Relaxed structures: Pb2ZrTiO6

In Pb2ZrTiO6, every Zr atom was replaced by Sn or Hf. Each began in the structure of Pb2ZrTiO6, and the atoms and the lattice relaxed within its symmetry.

Pb2ZrTiO6 (P4/mmm), unstable to distortion according to a learned potential, relaxed in PBE+rVV10L (VASP):
{"group": "P4/mmm", "cell": {"a": 4.079, "c": 8.076}, "sites": [["O", "2e", 0, 0.5, 0.5], ["O", "2f", 0, 0.5, 0], ["O", "2h", 0.5, 0.5, 0.2375], ["Pb", "2g", 0, 0, 0.2358], ["Ti", "1c", 0.5, 0.5, 0], ["Zr", "1d", 0.5, 0.5, 0.5]]}

Pb2SnTiO6 (P4/mmm), unstable to distortion according to a learned potential, relaxed in PBE+rVV10L (VASP):
{"group": "P4/mmm", "cell": {"a": 4.037, "c": 8.019}, "sites": [["O", "2e", 0, 0.5, 0.5], ["O", "2f", 0, 0.5, 0], ["O", "2h", 0.5, 0.5, 0.2407], ["Pb", "2g", 0, 0, 0.2398], ["Sn", "1d", 0.5, 0.5, 0.5], ["Ti", "1c", 0.5, 0.5, 0]]}

Pb2HfTiO6 (P4/mmm), unstable to distortion according to a learned potential, relaxed in PBE+rVV10L (VASP):
{"group": "P4/mmm", "cell": {"a": 4.061, "c": 8.038}, "sites": [["Hf", "1d", 0.5, 0.5, 0.5], ["O", "2e", 0, 0.5, 0.5], ["O", "2f", 0, 0.5, 0], ["O", "2h", 0.5, 0.5, 0.2396], ["Pb", "2g", 0, 0, 0.2378], ["Ti", "1c", 0.5, 0.5, 0]]}
